Computed properties of Na3BiSe4 (I-43m)

This crystal was derived from Na3PSe4 (I-43m) by replacing P by Bi.

Method
PBEsol: plane-wave DFT (VASP), gave the structure
HSE06+D3(BJ): hybrid DFT (VASP), at the PBEsol geometry
PET-OMAD-S: machine-learned potential, relaxed for itself
r2SCAN: meta-GGA DFT (GPAW), relaxed for itself

Computing times, on virtual CPUs of a shared Intel Xeon server
Method | k-points | One run
PBEsol (VASP) | 5×5×5 | not given
r2SCAN (GPAW) | 5×5×5 | 1.9 min on 2 CPUs
HSE06+D3(BJ) (VASP) | 3×3×3 | not given
PET-OMAD-S | n/a | under 1 s on 1 CPU
One run is the wall time to compute the 8-atom cell from scratch, at fixed geometry with those k-points, plus any analysis of its bands, orbitals and charges, which differs between methods.

Spin-orbit coupling is left out of the properties listed below, though the crystal holds Bi.

Structure
data_Na3BiSe4
_symmetry_space_group_name_H-M 'I-43m'
_symmetry_Int_Tables_number 217
_cell_length_a 7.432
_cell_length_b 7.432
_cell_length_c 7.432
_cell_angle_alpha 90
_cell_angle_beta 90
_cell_angle_gamma 90
loop_
_atom_site_label
_atom_site_fract_x
_atom_site_fract_y
_atom_site_fract_z
Na1 0 0 0.5
Bi1 0 0 0
Se1 0.2975 0.2975 0.2975

Stability
At 0 K, PBEsol finds no imaginary vibration at the zone centre.

Properties
Band gap (eV): PBEsol gives 0.00, HSE06+D3(BJ) gives 0.68, r2SCAN gives 0.39
Formation energy (eV/atom): PBEsol gives −0.610, PET-OMAD-S gives −0.634
Volume per atom (Å³): PBEsol gives 25.66, PET-OMAD-S gives 25.35, r2SCAN gives 26.79
Bulk modulus (GPa): PBEsol gives 21, PET-OMAD-S gives 23, r2SCAN gives 22
Shear modulus (GPa): PBEsol gives 4, PET-OMAD-S gives 7, r2SCAN gives 3
Debye temperature from elasticity (K): PBEsol gives 101, PET-OMAD-S gives 139, r2SCAN gives 95
Highest TO phonon at Γ (cm⁻¹): PBEsol gives 206, PET-OMAD-S gives 201, r2SCAN gives 214

It has no band gap in PBEsol. In GPAW, PBEsol gives a Debye temperature from elasticity of 124 K.